Relaxed structures: Hf2SSe2Te

In Hf2SSe2Te, every Hf atom was replaced by Ti or Zr. Each began in the structure of Hf2SSe2Te, and the atoms and the lattice relaxed within its symmetry.

Hf2SSe2Te (Cm), relaxed in vdW-DF-C09 (SIESTA):
{"group": "Cm", "cell": {"a": 14.047, "b": 3.718, "c": 6.443, "beta": 117.1}, "sites": [["Hf", "2a", 0.4974, 0, 0.4905], ["Hf", "2a", 0.4994, 0.5, 0.0063], ["S", "2a", 0.1102, 0.5, 0.2749], ["Se", "2a", 0.3713, 0.5, 0.2092], ["Se", "2a", 0.3741, 0, 0.7051], ["Te", "2a", 0.1476, 0, 0.814]]}

Ti2SSe2Te (Cm), relaxed in vdW-DF-C09 (SIESTA):
{"group": "Cm", "cell": {"a": 13.636, "b": 3.495, "c": 6.112, "beta": 115.66}, "sites": [["S", "2a", 0.1109, 0.5, 0.2722], ["Se", "2a", 0.3704, 0.5, 0.2118], ["Se", "2a", 0.3755, 0, 0.7084], ["Te", "2a", 0.1471, 0, 0.8105], ["Ti", "2a", 0.4972, 0, 0.4863], ["Ti", "2a", 0.4989, 0.5, 0.0109]]}

Zr2SSe2Te (Cm), relaxed in vdW-DF-C09 (SIESTA):
{"group": "Cm", "cell": {"a": 14.054, "b": 3.732, "c": 6.486, "beta": 117.16}, "sites": [["S", "2a", 0.112, 0.5, 0.2764], ["Se", "2a", 0.3693, 0.5, 0.2071], ["Se", "2a", 0.3727, 0, 0.7042], ["Te", "2a", 0.1492, 0, 0.815], ["Zr", "2a", 0.4968, 0, 0.4901], ["Zr", "2a", 0.4999, 0.5, 0.0072]]}

Ti2SSe2Te (Cm), held on the lattice of Hf2SSe2Te, relaxed in PBE+D3(BJ) (GPAW):
{"group": "Cm", "cell": {"a": 14.108, "b": 3.721, "c": 6.454, "beta": 117.1}, "sites": [["S", "2a", 0.1004, 0.5, 0.2642], ["Se", "2a", 0.3795, 0.5, 0.2182], ["Se", "2a", 0.3854, 0, 0.7144], ["Te", "2a", 0.1389, 0, 0.8064], ["Ti", "2a", 0.4968, 0, 0.4842], ["Ti", "2a", 0.4991, 0.5, 0.0125]]}

Ti2SSe2Te (Cm), held on the lattice of Hf2SSe2Te, relaxed in vdW-DF-C09 (SIESTA):
{"group": "Cm", "cell": {"a": 14.049, "b": 3.718, "c": 6.443, "beta": 117.07}, "sites": [["S", "2a", 0.101, 0.5, 0.2648], ["Se", "2a", 0.3789, 0.5, 0.2177], ["Se", "2a", 0.3846, 0, 0.7146], ["Te", "2a", 0.1397, 0, 0.8059], ["Ti", "2a", 0.4964, 0, 0.4844], ["Ti", "2a", 0.4993, 0.5, 0.0128]]}
